Relaxed structures: AgCd2GaS4

A uniaxial stress strained AgCd2GaS4 along [001]. Positive strain is tensile. The atoms and the rest of the lattice relaxed, so that the only stress is the imposed one.

AgCd2GaS4 (Pmn21), -1.2% uniaxial strain along [001], relaxed in r2SCAN (VASP):
{"group": "Pmn2_1", "cell": {"a": 8.21, "b": 6.955, "c": 6.555}, "sites": [["Ag", "2a", 0, 0.8389, 0.9971], ["Cd", "4b", 0.2462, 0.6763, 0.5031], ["Ga", "2a", 0, 0.1772, 0.501], ["S", "2a", 0, 0.1789, 0.8482], ["S", "2a", 0, 0.8673, 0.3859], ["S", "4b", 0.2322, 0.325, 0.3906]]}

AgCd2GaS4 (Pmn21), -1.2% uniaxial strain along [001], relaxed in PBEsol (VASP):
{"group": "Pmn2_1", "cell": {"a": 8.099, "b": 6.914, "c": 6.5}, "sites": [["Ag", "2a", 0, 0.8409, 0.9975], ["Cd", "4b", 0.2462, 0.675, 0.5035], ["Ga", "2a", 0, 0.1763, 0.5006], ["S", "2a", 0, 0.1754, 0.8505], ["S", "2a", 0, 0.8656, 0.3821], ["S", "4b", 0.236, 0.3247, 0.391]]}

AgCd2GaS4 (Pmn21), -2.4% uniaxial strain along [001], relaxed in r2SCAN (VASP):
{"group": "Pmn2_1", "cell": {"a": 8.239, "b": 6.986, "c": 6.475}, "sites": [["Ag", "2a", 0, 0.8369, 0.9924], ["Cd", "4b", 0.2449, 0.6767, 0.5011], ["Ga", "2a", 0, 0.1777, 0.5015], ["S", "2a", 0, 0.1786, 0.852], ["S", "2a", 0, 0.8687, 0.3862], ["S", "4b", 0.2318, 0.3258, 0.3927]]}

AgCd2GaS4 (Pmn21), -2.4% uniaxial strain along [001], relaxed in PBEsol (VASP):
{"group": "Pmn2_1", "cell": {"a": 8.13, "b": 6.944, "c": 6.421}, "sites": [["Ag", "2a", 0, 0.8394, 0.9933], ["Cd", "4b", 0.2451, 0.6752, 0.5014], ["Ga", "2a", 0, 0.1765, 0.5007], ["S", "2a", 0, 0.1752, 0.8541], ["S", "2a", 0, 0.8666, 0.3827], ["S", "4b", 0.2356, 0.3251, 0.393]]}

AgCd2GaS4 (Pmn21), -3.6% uniaxial strain along [001], relaxed in r2SCAN (VASP):
{"group": "Pmn2_1", "cell": {"a": 8.27, "b": 7.016, "c": 6.396}, "sites": [["Ag", "2a", 0, 0.8352, 0.9879], ["Cd", "4b", 0.2437, 0.6772, 0.4989], ["Ga", "2a", 0, 0.1783, 0.5019], ["S", "2a", 0, 0.1782, 0.8559], ["S", "2a", 0, 0.8702, 0.3867], ["S", "4b", 0.2313, 0.3265, 0.3948]]}

AgCd2GaS4 (Pmn21), -3.6% uniaxial strain along [001], relaxed in PBEsol (VASP):
{"group": "Pmn2_1", "cell": {"a": 8.161, "b": 6.973, "c": 6.342}, "sites": [["Ag", "2a", 0, 0.838, 0.9892], ["Cd", "4b", 0.2441, 0.6753, 0.4991], ["Ga", "2a", 0, 0.1767, 0.5009], ["S", "2a", 0, 0.1751, 0.8577], ["S", "2a", 0, 0.8675, 0.3834], ["S", "4b", 0.2352, 0.3255, 0.3951]]}

AgCd2GaS4 (Pmn21), -3.6% uniaxial strain along [001], other dimensions held, relaxed in r2SCAN (VASP):
{"group": "Pmn2_1", "cell": {"a": 8.175, "b": 6.929, "c": 6.396}, "sites": [["Ag", "2a", 0, 0.833, 0.989], ["Cd", "4b", 0.2439, 0.6788, 0.501], ["Ga", "2a", 0, 0.1791, 0.5023], ["S", "2a", 0, 0.1766, 0.8546], ["S", "2a", 0, 0.8705, 0.3839], ["S", "4b", 0.2322, 0.3276, 0.394]]}

AgCd2GaS4 (Pmn21), -3.6% uniaxial strain along [001], other dimensions held, relaxed in PBEsol (VASP):
{"group": "Pmn2_1", "cell": {"a": 8.068, "b": 6.886, "c": 6.342}, "sites": [["Ag", "2a", 0, 0.8369, 0.9902], ["Cd", "4b", 0.2442, 0.6767, 0.5013], ["Ga", "2a", 0, 0.1775, 0.5011], ["S", "2a", 0, 0.1744, 0.8561], ["S", "2a", 0, 0.8679, 0.381], ["S", "4b", 0.2359, 0.3265, 0.3943]]}
